Crystal record: InP2N3 (Cm)

InP2N3 was derived from AlB2N3 (Cm; itself made from BN by substitution) by replacing Al by In, then replacing B by P.

ABINIT relaxed the cell in PBE, with SPMS norm-conserving pseudopotentials, a 39 Ha cutoff and 0.02 eV Gaussian smearing. That geometry also served for G0W0@PBE (VASP). A copy was also relaxed with the machine-learned potential PET-OMAD-S.

Computing times, on virtual CPUs of a shared server
Method | k-points | One run
PBE (ABINIT) | 7×7×8 | 3.8 min on 16 CPUs
LAK (VASP) | 7×7×8 | not given
HSE03 (VASP) | 4×4×4 | not given
G0W0@PBE (VASP) | 3×3×4 | not given
PET-OMAD-S | n/a | under 1 s on 1 CPU
One run is the wall time to compute the 6-atom cell from scratch, at fixed geometry with those k-points, plus any analysis of its bands, orbitals and charges, which differs between methods.

An atom moved by 0.8 Å as the cell relaxed, so its bonds may not be those that it was built with. The cell's proportions changed by 42% as it relaxed. The G0W0@PBE k-mesh misses a band edge, which was reached by a step of 0.34 eV along the PBE bands. The formation energy's elemental references include orthorhombic P.

The crystal is monoclinic (Cm). Its primitive cell in extended XYZ format, in Å:
6
Lattice="2.437 -4.3198 -0.352 2.437 4.3198 -0.352 -1.7798 0 4.4999" pbc="T T T"
P 1.75 -2.946 0.392
P 1.75 2.946 0.392
N 2.56 1.647 -0.265
N 2.725 0 3.599
N 2.56 -1.647 -0.265
In -0.284 0 3.069

In has 3 N at 2.24 to 2.28 Å; P has 3 N at 1.66 to 1.70 Å.

Band gap (eV): PBE gives 0.51, G0W0@PBE gives 1.28
Formation energy (eV/atom): PBE gives −0.175, PET-OMAD-S gives −0.285
Volume per atom (Å³): PBE gives 14.89, PET-OMAD-S gives 14.41
Highest TO phonon at Γ (cm⁻¹): PET-OMAD-S gives 979

In PBE the gap is indirect; the valence edge is mainly N p and P p; the conduction edge is mainly In s and N s.

At 0 K, PBE in the program VASP finds no imaginary vibration at the zone centre, though PET-OMAD-S finds almost no stiffness against one strain.